Zr3Ni4 (I4/mmm)

This crystal was derived from Ti3Pd4 (I4/mmm) by replacing Pd by Ni, then replacing Ti by Zr.

How was it computed?
r2SCAN: meta-GGA DFT, gave the structure
HSE06: hybrid DFT, relaxed for itself
PBEsol: plane-wave DFT, relaxed for itself
MACE-MPA-0: machine-learned potential, relaxed for itself

Computing times, on virtual CPUs of a shared AMD EPYC server
Method | k-points | One run
r2SCAN | 13×13×13 | 2.2 min on 1 CPU
PBEsol | 13×13×13 | 89 s on 1 CPU
r2SCAN+rVV10 | 13×13×13 | 67 s on 1 CPU
HSE06 | 11×11×11 | 43 s on 16 CPUs
MACE-MPA-0 | n/a | under 1 s on 1 CPU
One run is the wall time to compute the 7-atom cell from scratch, at fixed geometry with those k-points, plus any analysis of its bands, orbitals and charges, which differs between methods.

The properties listed below are for a state with no moment on Ni. HSE06 tends to make a metal's bands too wide and its moments too large, so a GGA is often nearer to measurement. The density of states is a broadened average over interpolated bands, and can be 20% or more from the value at the Fermi level itself.

Where are the atoms?
The crystal is tetragonal, I4/mmm (No. 139), with a = 3.280 Å, c = 20.180 Å. Its sites are Zr 2a (0, 0, 0), 4e (0, 0, 0.3033); Ni 4e (0, 0, 0.1334), 4e (0, 0, 0.4334).

What does the calculation predict?
Property | r2SCAN | HSE06 | PBEsol | MACE-MPA-0
Formation energy (eV/atom) | −0.261 | −0.290 | −0.312 | −0.316
Volume per atom (Å³) | 15.51 | 15.50 | 15.10 | 15.87
Bulk modulus (GPa) | n/a | n/a | n/a | 111
Density of states at E_F (states/eV per atom) | 0.84 | 0.48 | 0.82 | n/a
Highest phonon at Γ (cm⁻¹) | n/a | n/a | 215 | 178

It has no band gap in r2SCAN, and the states at the Fermi level are mainly Zr d and Ni d. It has none in HSE06 either.

What is known of its stability?
At 0 K, PBEsol finds no imaginary vibration at the zone centre.